Crystal record: Pr2Cr12Ni9C6 (Fm-3m)

The starting structure is that of Tm2Ni21B6 (Fm-3m), with Tm replaced by Pr, the Ni on one of its sites replaced by Cr, and B replaced by C.

VASP relaxed the atoms and the lattice in PBE, with PBE PAW potentials (C, Cr_pv, Ni_pv, Pr_3), a 520 eV cutoff, Gaussian smearing of 0.1 eV and 4×4×4 k-points along the computed cell's own vectors. The spins are collinear and spin–orbit coupling is left out, so no moment has an orbital part. An atom's moment is the part within a sphere round it, so the atoms' moments needn't add up to the cell's.

Computing times, on virtual CPUs of a shared server
Method | k-points | Work | Runs | Total CPU time
PBE (VASP) | 4×4×4 | 1 cell of 29 atoms, relaxed | 2 | 90 min
A total includes any relaxation, mostly from another method's geometry, and further runs for band edges, spin states, other properties or references, whose cells and meshes can differ.

The 4f electrons of Pr are frozen in the core, as in Pr³⁺, so no computed moment includes theirs. By Hund's rules the free ion has 3.2 μB, from spin and orbit together, and a crystal's field can lower that. The PBE formation energy is against the pure elements, each relaxed by the same method, and has no fitted corrections. In a test on known compounds, such values lay typically 0.05 eV per atom from measured enthalpies, and over 0.18 in one case of ten.

The crystal is cubic, Fm-3m (No. 225), with a = 10.796 Å. These and the sites are of the conventional cell, and the computed one has 29 atoms.

Element | Site | Position | Spin moment in PBE, without the 4f electrons of Pr (μB)
C | 24e | 0, 0, 0.2610 | 0.00
Cr | 48h | 0, 0.1650, 0.1650 | 0.00
Ni | 32f | 0.1108, 0.1108, 0.3892 | 0.00
Ni | 4a | 0, 0, 0 | 0.00
Pr | 8c | 1/4, 1/4, 1/4 | 0.00

Property | Method and value
Net spin moment of the 29-atom cell, without the 4f electrons of Pr | PBE gives 0.00 μB
Formation energy | PBE gives 0.151 eV/atom
Volume | PBE gives 10.85 Å³ per atom

In PBE the state given has no atom with a moment of 0.1 μB or more, and no gap or one of under 0.1 eV. Its spins started with sizes of 3 μB on Cr and 1.5 μB on Ni. The crystal was relaxed from a start with parallel spins. No antiparallel start was tried, and one might keep its moments. The relaxation kept the symmetry of the atoms and their starting spins. Any distortions of under 0.02 Å were then averaged out.

As the formation energy is positive, the crystal is unstable against its elements in this method.